Relaxed structures: Zr3N2

Films of Zr3N2 with (0001) faces were cut to different thicknesses. Each has the bulk's composition, and bare surfaces. The in-plane lattice was held at the bulk's, and all atoms relaxed.

Zr3N2 (R-3c), relaxed in PBEsol (Quantum ESPRESSO):
{"group": "R-3c", "cell": {"a": 5.597, "c": 15.587}, "sites": [["N", "12c", 0, 0, 0.1614], ["Zr", "18e", 0, 0.3249, 0.25]]}

The (0001) surface of Zr3N2 (R-3c), 5.2 Å film, relaxed in PBEsol (Quantum ESPRESSO):
10
Lattice="5.5969 0 0 -2.7985 4.8471 0 0 0 18.0308" pbc="T T F"
N 0 3.231 6.879
Zr -0.924 1.63 7.77
Zr 1.849 3.231 7.77
Zr -0.924 4.832 7.77
N 0 0 9.015
N 2.798 1.616 9.015
Zr 0.924 1.63 10.261
Zr -1.849 3.231 10.261
Zr 0.924 4.832 10.261
N 0 3.231 11.152

The (0001) surface of Zr3N2 (R-3c), 5.2 Å film, relaxed in PBE (SIESTA):
10
Lattice="5.6608 0 0 -2.8304 4.9024 0 0 0 18.0308" pbc="T T F"
N 0 3.268 6.835
Zr -0.929 1.659 7.758
Zr 1.858 3.268 7.758
Zr -0.929 4.877 7.758
N 0 0 9.015
N 2.83 1.634 9.015
Zr 0.929 1.659 10.273
Zr -1.858 3.268 10.273
Zr 0.929 4.877 10.273
N 0 3.268 11.195

The (0001) surface of Zr3N2 (R-3c), 7.8 Å film, relaxed in PBEsol (Quantum ESPRESSO):
15
Lattice="5.5969 0 0 -2.7985 4.8471 0 0 0 20.6286" pbc="T T F"
N 0 3.231 6.893
Zr 1.878 0.003 7.73
Zr 4.656 1.625 7.73
Zr 1.862 3.219 7.73
N 0 0 8.958
N 2.798 1.616 9.108
Zr 3.787 0 10.314
Zr 0.905 1.568 10.314
Zr -1.893 3.279 10.314
N 0 3.231 11.521
N 0 0 11.671
Zr -0.936 1.628 12.898
Zr 1.857 3.222 12.898
Zr -0.921 4.844 12.898
N 2.798 1.616 13.736

The (0001) surface of Zr3N2 (R-3c), 7.8 Å film, relaxed in PBE (SIESTA):
15
Lattice="5.6608 0 0 -2.8304 4.9024 0 0 0 20.6286" pbc="T T F"
N 0 3.268 6.832
Zr -0.947 1.651 7.695
Zr 1.874 3.257 7.695
Zr -0.927 4.896 7.695
N 0 0 8.94
N 2.83 1.634 9.099
Zr 3.827 0 10.314
Zr 0.917 1.588 10.314
Zr -1.914 3.315 10.314
N 0 3.268 11.53
N 0 0 11.689
Zr 1.903 0.006 12.934
Zr 4.704 1.645 12.934
Zr 1.884 3.251 12.934
N 2.83 1.634 13.796

The (0001) surface of Zr3N2 (R-3c), 10.4 Å film, relaxed in PBEsol (Quantum ESPRESSO):
20
Lattice="5.5969 0 0 -2.7985 4.8471 0 0 0 23.2264" pbc="T T F"
N 0 3.231 6.883
Zr -0.939 1.631 7.736
Zr 1.856 3.219 7.736
Zr -0.917 4.845 7.736
N 0 0 8.974
N 2.798 1.616 9.086
Zr 3.78 0.007 10.305
Zr 0.914 1.57 10.305
Zr 3.701 3.27 10.305
N 0 3.231 11.51
N 0 0 11.716
Zr -0.914 1.661 12.922
Zr 1.817 3.225 12.922
Zr -0.903 4.808 12.922
N 2.798 1.616 14.141
N 0 3.231 14.253
Zr 3.741 0.013 15.49
Zr 0.939 1.601 15.49
Zr 3.715 3.234 15.49
N 0 0 16.344

The (0001) surface of Zr3N2 (R-3c), 10.4 Å film, relaxed in PBE (SIESTA):
20
Lattice="5.6608 0 0 -2.8304 4.9024 0 0 0 23.2264" pbc="T T F"
N 0 3.268 6.807
Zr -0.944 1.658 7.685
Zr 1.867 3.256 7.685
Zr -0.922 4.891 7.685
N 0 0 8.94
N 2.83 1.634 9.061
Zr 3.82 0.007 10.287
Zr 0.926 1.591 10.287
Zr 3.745 3.305 10.287
N 0 3.268 11.505
N 0 0 11.721
Zr -0.926 1.678 12.94
Zr 1.84 3.262 12.94
Zr -0.914 4.865 12.94
N 2.83 1.634 14.165
N 0 3.268 14.286
Zr 3.794 0.013 15.541
Zr 0.944 1.61 15.541
Zr 3.753 3.279 15.541
N 0 0 16.42
